Relaxed structures: Ag5PS4Cl2

In Ag5PS4Cl2, every Ag atom was replaced by Li or K. Each began in the structure of Ag5PS4Cl2, and the atoms and the lattice relaxed within its symmetry.

Ag5PS4Cl2 (Amm2), relaxed in PBEsol (Quantum ESPRESSO):
{"group": "Amm2", "cell": {"a": 7.309, "b": 11.108, "c": 6.065}, "sites": [["Ag", "2b", 0.5, 0, 0.5911], ["Ag", "8f", 0.2165, 0.1933, 0.1329], ["Cl", "4e", 0.5, 0.1699, 0.8844], ["P", "2a", 0, 0, 0.535], ["S", "4c", 0.2328, 0, 0.3393], ["S", "4d", 0, 0.1482, 0.7445]]}

Li5PS4Cl2 (Amm2), relaxed in PBEsol (Quantum ESPRESSO):
{"group": "Amm2", "cell": {"a": 7.132, "b": 10.272, "c": 5.917}, "sites": [["Cl", "4e", 0.5, 0.1787, 0.8517], ["Li", "2b", 0.5, 0, 0.6201], ["Li", "8f", 0.2469, 0.1945, 0.1082], ["P", "2a", 0, 0, 0.5664], ["S", "4c", 0.2342, 0, 0.3636], ["S", "4d", 0, 0.162, 0.7718]]}

K5PS4Cl2 (Amm2), relaxed in PBE (VASP):
{"group": "Amm2", "cell": {"a": 9.34, "b": 10.888, "c": 7.583}, "sites": [["Cl", "4e", 0.5, 0.2302, 0.1714], ["K", "2b", 0.5, 0, 0.4207], ["K", "8f", 0.2368, 0.1983, 0.9198], ["P", "2a", 0, 0, 0.3941], ["S", "4c", 0.18, 0, 0.5533], ["S", "4d", 0, 0.1519, 0.2314]]}

K5PS4Cl2 (Amm2), held on the lattice of Ag5PS4Cl2, relaxed in PBEsol (Quantum ESPRESSO):
{"group": "Amm2", "cell": {"a": 7.308, "b": 11.109, "c": 6.064}, "sites": [["Cl", "4e", 0.5, 0.2454, 0.8354], ["K", "2b", 0.5, 0, 0.7499], ["K", "8f", 0.2239, 0.1756, 0.0887], ["P", "2a", 0, 0, 0.5448], ["S", "4c", 0.244, 0, 0.3975], ["S", "4d", 0, 0.1428, 0.7393]]}
